Crystal record: Fe2CoPdNi4 (Pmmm)

The starting structure is that of Ni3Fe (Pm-3m), with 1/6 of the Ni replaced by Pd and 1/6 of the Ni replaced by Co in one ordered arrangement.

How was it computed?
We optimised the atoms and lattice with plane-wave PBEsol, keeping the symmetry. For comparison we relaxed it with the machine-learned potential PET-OMat-S.

Computing times, on virtual CPUs of a shared Intel Xeon (Granite Rapids) server
Method | k-points | One run
PBEsol | 10×10×5 | 2 min on 4 CPUs
PET-OMat-S | n/a | under 1 s on 1 CPU
One run is the wall time to compute the 8-atom cell from scratch, at fixed geometry with those k-points, plus any analysis of its bands, orbitals and charges, which differs between methods.

The density of states is a broadened average over interpolated bands, and can be 20% or more from the value at the Fermi level itself. Bulk Fe2CoPdNi4 was computed with parallel spins. At its relaxed geometry under PBEsol, one antiparallel start ends about 65 meV per magnetic atom higher, and no other order was tried. The k-mesh alone can make changes of about 3% in the density of states, so its trend here is hardly resolved.

Where are the atoms?
The crystal is orthorhombic (Pmmm). Its primitive cell in POSCAR format:
Fe2CoPdNi4
1.0
0 3.5257 0
3.6049 0 0
0 0 -7.0517
Fe Co Ni Pd
2 1 4 1
Direct
0 0 0.7581
0 0 0.2419
0.5 0 0.5
0.5 0.5 0.7586
0.5 0 0
0 0.5 0
0.5 0.5 0.2414
0 0.5 0.5

What does the calculation predict?
Property | Method and value
Formation energy (eV/atom) | PBEsol gives −0.039, PET-OMat-S gives −0.048
Spin moment per atom (μB) | PBEsol gives 1.29
Volume per atom (Å³) | PBEsol gives 11.20, PET-OMat-S gives 11.67
Bulk modulus (GPa) | PET-OMat-S gives 172
Density of states at E_F (states/eV per atom) | PBEsol gives 0.68

It has no band gap in PBEsol, and the states at the Fermi level are mainly Ni d and Co d.

What is known of its stability?
At 0 K, PET-OMat-S finds no imaginary vibration in a supercell of 32 atoms.